Relaxed structures: La3YO

In La3YO at 0.5 GPa, every La atom was replaced by Sc, Ce, Gd or Lu. Each began in the structure of La3YO, and the atoms and the lattice relaxed at 0.5 GPa within its symmetry.

La3YO (Pm-3m), at 0.5 GPa, relaxed in PBEsol (our DFT code):
{"group": "Pm-3m", "cell": {"a": 5.079}, "sites": [["La", "3c", 0, 0.5, 0.5], ["O", "1b", 0.5, 0.5, 0.5], ["Y", "1a", 0, 0, 0]]}

La3YO (Pm-3m), at 0.5 GPa, relaxed in LDA (VASP):
{"group": "Pm-3m", "cell": {"a": 5.023}, "sites": [["La", "3c", 0, 0.5, 0.5], ["O", "1b", 0.5, 0.5, 0.5], ["Y", "1a", 0, 0, 0]]}

La3YO (Pm-3m), at 0.5 GPa, relaxed in HSE12s (our DFT code):
{"group": "Pm-3m", "cell": {"a": 5.192}, "sites": [["La", "3c", 0, 0.5, 0.5], ["O", "1b", 0.5, 0.5, 0.5], ["Y", "1a", 0, 0, 0]]}

La3YO (Pm-3m), at 0.5 GPa, relaxed in optB88-vdW (CP2K):
{"group": "Pm-3m", "cell": {"a": 5.198}, "sites": [["La", "3c", 0, 0.5, 0.5], ["O", "1b", 0.5, 0.5, 0.5], ["Y", "1a", 0, 0, 0]]}

Sc3YO (Pm-3m), at 0.5 GPa, relaxed in PBEsol (our DFT code):
{"group": "Pm-3m", "cell": {"a": 4.561}, "sites": [["O", "1b", 0.5, 0.5, 0.5], ["Sc", "3c", 0, 0.5, 0.5], ["Y", "1a", 0, 0, 0]]}

Sc3YO (Pm-3m), at 0.5 GPa, relaxed in r2SCAN (our DFT code):
{"group": "Pm-3m", "cell": {"a": 4.63}, "sites": [["O", "1b", 0.5, 0.5, 0.5], ["Sc", "3c", 0, 0.5, 0.5], ["Y", "1a", 0, 0, 0]]}

Sc3YO (Pm-3m), at 0.5 GPa, relaxed in HSE12s (our DFT code):
{"group": "Pm-3m", "cell": {"a": 4.655}, "sites": [["O", "1b", 0.5, 0.5, 0.5], ["Sc", "3c", 0, 0.5, 0.5], ["Y", "1a", 0, 0, 0]]}

Sc3YO (Pm-3m), at 0.5 GPa, relaxed in HSE06 (our DFT code):
{"group": "Pm-3m", "cell": {"a": 4.646}, "sites": [["O", "1b", 0.5, 0.5, 0.5], ["Sc", "3c", 0, 0.5, 0.5], ["Y", "1a", 0, 0, 0]]}

Ce3YO (Pm-3m), at 0.5 GPa, relaxed in PBEsol (our DFT code):
{"group": "Pm-3m", "cell": {"a": 4.848}, "sites": [["Ce", "3c", 0, 0.5, 0.5], ["O", "1b", 0.5, 0.5, 0.5], ["Y", "1a", 0, 0, 0]]}

Ce3YO (Pm-3m), at 0.5 GPa, relaxed in r2SCAN (our DFT code):
{"group": "Pm-3m", "cell": {"a": 4.933}, "sites": [["Ce", "3c", 0, 0.5, 0.5], ["O", "1b", 0.5, 0.5, 0.5], ["Y", "1a", 0, 0, 0]]}

Ce3YO (Pm-3m), at 0.5 GPa, relaxed in HSE06 (our DFT code):
{"group": "Pm-3m", "cell": {"a": 4.922}, "sites": [["Ce", "3c", 0, 0.5, 0.5], ["O", "1b", 0.5, 0.5, 0.5], ["Y", "1a", 0, 0, 0]]}

Gd3YO (Pm-3m), at 0.5 GPa, spin-polarized, relaxed in PBEsol (our DFT code):
{"group": "Pm-3m", "cell": {"a": 4.889}, "sites": [["Gd", "3c", 0, 0.5, 0.5], ["O", "1b", 0.5, 0.5, 0.5], ["Y", "1a", 0, 0, 0]]}

Gd3YO (Pm-3m), at 0.5 GPa, spin-polarized, relaxed in r2SCAN (our DFT code):
{"group": "Pm-3m", "cell": {"a": 5.036}, "sites": [["Gd", "3c", 0, 0.5, 0.5], ["O", "1b", 0.5, 0.5, 0.5], ["Y", "1a", 0, 0, 0]]}

Gd3YO (Pm-3m), at 0.5 GPa, spin-polarized, relaxed in HSE12s (our DFT code):
{"group": "Pm-3m", "cell": {"a": 5.062}, "sites": [["Gd", "3c", 0, 0.5, 0.5], ["O", "1b", 0.5, 0.5, 0.5], ["Y", "1a", 0, 0, 0]]}

Gd3YO (Pm-3m), at 0.5 GPa, spin-polarized, relaxed in HSE06 (our DFT code):
{"group": "Pm-3m", "cell": {"a": 5.06}, "sites": [["Gd", "3c", 0, 0.5, 0.5], ["O", "1b", 0.5, 0.5, 0.5], ["Y", "1a", 0, 0, 0]]}

Lu3YO (Pm-3m), at 0.5 GPa, relaxed in PBEsol (our DFT code):
{"group": "Pm-3m", "cell": {"a": 4.752}, "sites": [["Lu", "3c", 0, 0.5, 0.5], ["O", "1b", 0.5, 0.5, 0.5], ["Y", "1a", 0, 0, 0]]}

Lu3YO (Pm-3m), at 0.5 GPa, relaxed in LDA (VASP):
{"group": "Pm-3m", "cell": {"a": 4.687}, "sites": [["Lu", "3c", 0, 0.5, 0.5], ["O", "1b", 0.5, 0.5, 0.5], ["Y", "1a", 0, 0, 0]]}

Lu3YO (Pm-3m), at 0.5 GPa, relaxed in r2SCAN (our DFT code):
{"group": "Pm-3m", "cell": {"a": 4.82}, "sites": [["Lu", "3c", 0, 0.5, 0.5], ["O", "1b", 0.5, 0.5, 0.5], ["Y", "1a", 0, 0, 0]]}

Lu3YO (Pm-3m), at 0.5 GPa, relaxed in HSE12s (our DFT code):
{"group": "Pm-3m", "cell": {"a": 4.881}, "sites": [["Lu", "3c", 0, 0.5, 0.5], ["O", "1b", 0.5, 0.5, 0.5], ["Y", "1a", 0, 0, 0]]}

Lu3YO (Pm-3m), at 0.5 GPa, relaxed in HSE06 (our DFT code):
{"group": "Pm-3m", "cell": {"a": 4.869}, "sites": [["Lu", "3c", 0, 0.5, 0.5], ["O", "1b", 0.5, 0.5, 0.5], ["Y", "1a", 0, 0, 0]]}

Lu3YO (Pm-3m), at 0.5 GPa, relaxed in optB88-vdW (CP2K):
{"group": "Pm-3m", "cell": {"a": 4.797}, "sites": [["Lu", "3c", 0, 0.5, 0.5], ["O", "1b", 0.5, 0.5, 0.5], ["Y", "1a", 0, 0, 0]]}
